Relaxed structures: PbSi4C3Ge2

In PbSi4C3Ge2, every Pb atom was replaced by Zr, Hf or Ta. Each began in the structure of PbSi4C3Ge2, and the atoms and the lattice relaxed within its symmetry.

ZrSi4C3Ge2 (R3m), unstable to distortion according to a learned potential, relaxed in rev-vdW-DF2 (VASP):
{"group": "R3m", "cell": {"a": 3.072, "c": 52.966}, "sites": [["C", "3a", 0, 0, 0.1346], ["C", "3a", 0, 0, 0.4206], ["C", "3a", 0, 0, 0.8491], ["Ge", "3a", 0, 0, 0.0009], ["Ge", "3a", 0, 0, 0.5747], ["Si", "3a", 0, 0, 0.0982], ["Si", "3a", 0, 0, 0.5274], ["Si", "3a", 0, 0, 0.8129], ["Si", "3a", 0, 0, 0.9525], ["Zr", "3a", 0, 0, 0.379]]}

HfSi4C3Ge2 (R3m), unstable to distortion according to a learned potential, relaxed in rev-vdW-DF2 (VASP):
{"group": "R3m", "cell": {"a": 3.062, "c": 53.932}, "sites": [["C", "3a", 0, 0, 0.1336], ["C", "3a", 0, 0, 0.4204], ["C", "3a", 0, 0, 0.8472], ["Ge", "3a", 0, 0, 0.0037], ["Ge", "3a", 0, 0, 0.5722], ["Hf", "3a", 0, 0, 0.3803], ["Si", "3a", 0, 0, 0.0982], ["Si", "3a", 0, 0, 0.5256], ["Si", "3a", 0, 0, 0.8119], ["Si", "3a", 0, 0, 0.9568]]}
